MnFe2Pt2Co5 (P4/mmm)

This crystal was modelled from MnFe2Pt2Ni5 (P4/mmm; itself made from NiPt by substitution) by replacing Ni by Co.

We optimised the atoms and lattice with plane-wave r2SCAN in VASP, keeping the symmetry. For comparison we relaxed it with PBEsol (VASP) and the machine-learned potential MACE-MPA-0.

Computing times, on virtual CPUs of a shared Intel Xeon server
Method | k-points | One run
r2SCAN (VASP) | 12×12×2 | not given
PBEsol (VASP) | 12×12×2 | not given
MACE-MPA-0 | n/a | under 1 s on 1 CPU
PBEsol+DMFT (w2dynamics) | 12×12×2 | 12 min on 16 CPUs
One run is the wall time to compute the 10-atom cell from scratch, at fixed geometry with those k-points, plus any analysis of its bands, orbitals and charges, which differs between methods. DMFT's k-points and times are for primitive cells, which can have fewer atoms, and one run covers its bands and all the iterations of its loop.

The cell's proportions changed by 24% as it relaxed. r2SCAN tends to overstate a metal's moments. The formation energy's elemental references include antiferromagnetic fcc Mn. The spins were started parallel, and another order may lie lower.

data_MnFe2Pt2Co5
_symmetry_space_group_name_H-M 'P4/mmm'
_symmetry_Int_Tables_number 123
_cell_length_a 2.842
_cell_length_b 2.842
_cell_length_c 15.277
_cell_angle_alpha 90
_cell_angle_beta 90
_cell_angle_gamma 90
loop_
_atom_site_label
_atom_site_fract_x
_atom_site_fract_y
_atom_site_fract_z
Mn1 0 0 0.5
Fe1 0 0 0.0933
Co1 0.5 0.5 0
Co2 0.5 0.5 0.1819
Co3 0.5 0.5 0.4004
Pt1 0 0 0.2936

At 0 K, MACE-MPA-0 finds it unstable, with imaginary vibration in a supercell of 40 atoms (down to 84i cm⁻¹).

Formation energy (eV/atom): r2SCAN gives −0.168, PBEsol gives 0.003, MACE-MPA-0 gives −0.022
Spin moment per atom (μB): r2SCAN gives 1.96, PBEsol gives 1.63
Volume per atom (Å³): r2SCAN gives 12.34, PBEsol gives 11.71, MACE-MPA-0 gives 12.37
Bulk modulus (GPa): MACE-MPA-0 gives 179

It has no band gap in r2SCAN, and the states at the Fermi level are mainly Co d. Dynamical mean-field theory (PBEsol+DMFT in w2dynamics; U = 7.3 eV and J = 0.88 eV on Co d; U = 6.6 eV and J = 0.82 eV on Fe d; U = 6 eV and J = 0.76 eV on Mn d) describes the paramagnet at 600 K. Such results depend on U and J. The paramagnet is a bad metal, in which d electrons of Mn and Fe scatter too strongly to form quasiparticles, so it has no mass enhancement. It has unscreened d moments of up to 3.5 μB.